Relaxed structures: InGaSSe

In InGaSSe, one S atom in 8 (next to 3 In) was replaced by N, Cl or I. All runs used one cell of 32 atoms, in which the atoms and the lattice relaxed.

InGaSSe (R3m), relaxed in r2SCAN+D3(BJ) (VASP):
{"group": "R3m", "cell": {"a": 3.799, "c": 48.578}, "sites": [["Ga", "3a", 0, 0, 0.0536], ["Ga", "3a", 0, 0, 0.5589], ["In", "3a", 0, 0, 0.5051], ["In", "3a", 0, 0, 0.9998], ["S", "3a", 0, 0, 0.3082], ["S", "3a", 0, 0, 0.9121], ["Se", "3a", 0, 0, 0.4104], ["Se", "3a", 0, 0, 0.8098]]}

InGaSSe (R3m), relaxed in rev-vdW-DF2 (VASP):
{"group": "R3m", "cell": {"a": 3.831, "c": 48.326}, "sites": [["Ga", "3a", 0, 0, 0.4408], ["Ga", "3a", 0, 0, 0.9461], ["In", "3a", 0, 0, 0.0006], ["In", "3a", 0, 0, 0.4953], ["S", "3a", 0, 0, 0.087], ["S", "3a", 0, 0, 0.6926], ["Se", "3a", 0, 0, 0.1912], ["Se", "3a", 0, 0, 0.5886]]}

N substituting for S (next to 3 In) in InGaSSe (R3m), 1 in 8, spin-polarized, relaxed in r2SCAN+D3(BJ) (VASP):
{"group": "R3m", "cell": {"a": 7.566, "c": 48.082}, "sites": [["Ga", "3a", 0, 0, 0.4469], ["Ga", "3a", 0, 0, 0.9399], ["Ga", "9b", 0.0001, 0.5, 0.9407], ["Ga", "9b", 0.1673, 0.3346, 0.7809], ["In", "3a", 0, 0, 0.5011], ["In", "3a", 0, 0, 0.9944], ["In", "9b", 0.0003, 0.5002, 0.9949], ["In", "9b", 0.1762, 0.3523, 0.8358], ["N", "3a", 0, 0, 0.1812], ["S", "3a", 0, 0, 0.5872], ["S", "9b", 0.1668, 0.3337, 0.5261], ["S", "9b", 0.1678, 0.3356, 0.9201], ["Se", "3a", 0, 0, 0.09], ["Se", "3a", 0, 0, 0.6906], ["Se", "9b", 0.0012, 0.5006, 0.6905], ["Se", "9b", 0.1672, 0.3344, 0.4236]]}

N substituting for S (next to 3 In) in InGaSSe (R3m), 1 in 8, spin-polarized, relaxed in rev-vdW-DF2 (VASP):
{"group": "R3m", "cell": {"a": 7.638, "c": 47.591}, "sites": [["Ga", "3a", 0, 0, 0.0605], ["Ga", "3a", 0, 0, 0.5539], ["Ga", "9b", 0.0003, 0.5002, 0.5527], ["Ga", "9b", 0.1668, 0.3336, 0.3932], ["In", "3a", 0, 0, 0.005], ["In", "3a", 0, 0, 0.4988], ["In", "9b", 0.0243, 0.5122, 0.4967], ["In", "9b", 0.1669, 0.3338, 0.3379], ["N", "3a", 0, 0, 0.817], ["S", "3a", 0, 0, 0.4138], ["S", "9b", 0.0023, 0.5011, 0.4143], ["S", "9b", 0.1667, 0.3334, 0.14], ["Se", "3a", 0, 0, 0.3083], ["Se", "3a", 0, 0, 0.9109], ["Se", "9b", 0.0014, 0.5007, 0.911], ["Se", "9b", 0.1672, 0.3345, 0.6416]]}

Cl substituting for S (next to 3 In) in InGaSSe (R3m), 1 in 8, spin-polarized, relaxed in r2SCAN+D3(BJ) (VASP):
{"group": "R3m", "cell": {"a": 7.602, "c": 48.677}, "sites": [["Cl", "3a", 0, 0, 0.8101], ["Ga", "3a", 0, 0, 0.0587], ["Ga", "3a", 0, 0, 0.5533], ["Ga", "9b", 0.0033, 0.5016, 0.5543], ["Ga", "9b", 0.1668, 0.3335, 0.3919], ["In", "3a", 0, 0, 0.005], ["In", "3a", 0, 0, 0.4994], ["In", "9b", 0.1668, 0.3336, 0.3382], ["In", "9b", 0.1863, 0.3726, 0.8346], ["S", "3a", 0, 0, 0.4117], ["S", "9b", 0.0008, 0.5004, 0.4118], ["S", "9b", 0.1696, 0.3392, 0.1398], ["Se", "3a", 0, 0, 0.3096], ["Se", "3a", 0, 0, 0.9117], ["Se", "9b", 0.1668, 0.3336, 0.643], ["Se", "9b", 0.1672, 0.3344, 0.2435]]}

Cl substituting for S (next to 3 In) in InGaSSe (R3m), 1 in 8, spin-polarized, relaxed in rev-vdW-DF2 (VASP):
{"group": "R3m", "cell": {"a": 7.683, "c": 48.337}, "sites": [["Cl", "3a", 0, 0, 0.1927], ["Ga", "3a", 0, 0, 0.4461], ["Ga", "3a", 0, 0, 0.9411], ["Ga", "9b", 0.0006, 0.5003, 0.4447], ["Ga", "9b", 0.1667, 0.3334, 0.2746], ["In", "3a", 0, 0, 0.5007], ["In", "3a", 0, 0, 0.9957], ["In", "9b", 0.0003, 0.5002, 0.9958], ["In", "9b", 0.0257, 0.5129, 0.499], ["S", "3a", 0, 0, 0.5877], ["S", "9b", 0.002, 0.501, 0.1935], ["S", "9b", 0.1669, 0.3339, 0.921], ["Se", "3a", 0, 0, 0.0879], ["Se", "3a", 0, 0, 0.6916], ["Se", "9b", 0.0004, 0.5002, 0.6917], ["Se", "9b", 0.0034, 0.5017, 0.0883]]}

I substituting for S (next to 3 In) in InGaSSe (R3m), 1 in 8, spin-polarized, relaxed in r2SCAN+D3(BJ) (VASP):
{"group": "R3m", "cell": {"a": 7.641, "c": 49.331}, "sites": [["Ga", "3a", 0, 0, 0.0541], ["Ga", "3a", 0, 0, 0.5569], ["Ga", "9b", 0.0013, 0.5006, 0.5573], ["Ga", "9b", 0.0037, 0.5019, 0.0556], ["I", "3a", 0, 0, 0.3043], ["In", "3a", 0, 0, 0.0008], ["In", "3a", 0, 0, 0.504], ["In", "9b", 0.0005, 0.5003, 0.5043], ["In", "9b", 0.1891, 0.3783, 0.3367], ["S", "3a", 0, 0, 0.9105], ["S", "9b", 0.1673, 0.3345, 0.2432], ["S", "9b", 0.1694, 0.3388, 0.6419], ["Se", "3a", 0, 0, 0.4126], ["Se", "3a", 0, 0, 0.8095], ["Se", "9b", 0.0008, 0.5004, 0.8096], ["Se", "9b", 0.1676, 0.3352, 0.7441]]}

I substituting for S (next to 3 In) in InGaSSe (R3m), 1 in 8, spin-polarized, relaxed in rev-vdW-DF2 (VASP) (doubtful):
{"group": "R3m", "cell": {"a": 7.721, "c": 49.063}, "sites": [["Ga", "3a", 0, 0, 0.0568], ["Ga", "3a", 0, 0, 0.5547], ["Ga", "9b", 0.0003, 0.5002, 0.5572], ["Ga", "9b", 0.002, 0.501, 0.0571], ["I", "3a", 0, 0, 0.8012], ["In", "3a", 0, 0, 0.0032], ["In", "3a", 0, 0, 0.5008], ["In", "9b", 0.001, 0.5005, 0.0034], ["In", "9b", 0.1788, 0.3576, 0.8365], ["S", "3a", 0, 0, 0.4109], ["S", "9b", 0.167, 0.334, 0.1423], ["S", "9b", 0.1671, 0.3342, 0.7433], ["Se", "3a", 0, 0, 0.3079], ["Se", "3a", 0, 0, 0.9134], ["Se", "9b", 0.0009, 0.5005, 0.3081], ["Se", "9b", 0.1696, 0.3393, 0.2459]]}
